Relaxed structures: AgSn2

Hydrostatic pressure was applied to AgSn2. The atoms and the lattice relaxed at each pressure.

AgSn2 (P6/mmm), unstable to distortion according to a learned potential, relaxed in PBE (VASP):
{"group": "P6/mmm", "cell": {"a": 5.3, "c": 3.067}, "sites": [["Ag", "1a", 0, 0, 0], ["Sn", "2d", "1/3", "2/3", 0.5]]}

AgSn2 (P6/mmm), at 2 GPa, relaxed in PBE (VASP):
{"group": "P6/mmm", "cell": {"a": 5.238, "c": 3.033}, "sites": [["Ag", "1a", 0, 0, 0], ["Sn", "2d", "1/3", "2/3", 0.5]]}

AgSn2 (P6/mmm), at 4 GPa, relaxed in PBE (VASP):
{"group": "P6/mmm", "cell": {"a": 5.185, "c": 3.004}, "sites": [["Ag", "1a", 0, 0, 0], ["Sn", "2d", "1/3", "2/3", 0.5]]}

AgSn2 (P6/mmm), at 6 GPa, relaxed in PBE (VASP):
{"group": "P6/mmm", "cell": {"a": 5.14, "c": 2.978}, "sites": [["Ag", "1a", 0, 0, 0], ["Sn", "2d", "1/3", "2/3", 0.5]]}
